Computed properties of Co2Zn2GaSn (Amm2)

Co2Zn2GaSn was modelled from CoZnSn (Amm2) by making a 1 + 1 superlattice of Sn and Ge (100) planes (on the ordered crystal's own axes), then replacing Ge by Ga.

VASP relaxed the cell in r2SCAN, with PBE PAW potentials (Co, Zn, Ga_d, Sn_d), a 500 eV cutoff, Gaussian smearing of 0.1 eV. A copy was also relaxed with PBEsol (VASP) and the machine-learned potential MACE-MPA-0.

Computing times, on virtual CPUs of a shared Intel Xeon server
Method | k-points | One run
r2SCAN (VASP) | 8×8×8 | 3 min on 4 CPUs
PBEsol (VASP) | 8×8×8 | 1.7 min on 2 CPUs
r2SCAN-L (VASP) | 8×8×8 | 8.4 min on 2 CPUs
MACE-MPA-0 | n/a | under 1 s on 1 CPU
One run is the wall time to compute the 6-atom cell from scratch, at fixed geometry with those k-points, plus any analysis of its bands, orbitals and charges, which differs between methods.

The properties listed below are for a state with no moment on Co. The density of states is a broadened average over interpolated bands, and can be 20% or more from the value at the Fermi level itself.

data_Co2Zn2GaSn
_symmetry_space_group_name_H-M 'Amm2'
_symmetry_Int_Tables_number 38
_cell_length_a 4.262
_cell_length_b 5.355
_cell_length_c 8.223
_cell_angle_alpha 90
_cell_angle_beta 90
_cell_angle_gamma 90
loop_
_atom_site_label
_atom_site_fract_x
_atom_site_fract_y
_atom_site_fract_z
Co1 0 0.2491 0.0014
Zn1 0 0 0.7575
Zn2 0.5 0 0.9842
Ga1 0 0 0.2448
Sn1 0.5 0 0.5148

Property | Method and value
Formation energy (eV/atom) | r2SCAN gives −0.050, PBEsol gives −0.151, MACE-MPA-0 gives −0.128
Volume per atom (Å³) | r2SCAN gives 15.64, PBEsol gives 15.43, MACE-MPA-0 gives 16.09
Bulk modulus (GPa) | MACE-MPA-0 gives 108
Density of states at E_F (states/eV per atom) | r2SCAN gives 0.50, PBEsol gives 0.56

It has no band gap in r2SCAN, and the states at the Fermi level are mainly Co d.

At 0 K, MACE-MPA-0 finds no imaginary vibration in a supercell of 48 atoms.